Relaxed structures: BaPt5

In BaPt5, every Ba atom was replaced by Ca or Sr. Each began in the structure of BaPt5, and the atoms and the lattice relaxed within its symmetry.

CaPt5 (P6/mmm), held on the lattice of BaPt5, relaxed in PBEsol (VASP):
{"group": "P6/mmm", "cell": {"a": 5.532, "c": 4.297}, "sites": [["Ca", "1a", 0, 0, 0], ["Pt", "2c", "1/3", "2/3", 0], ["Pt", "3g", 0, 0.5, 0.5]]}
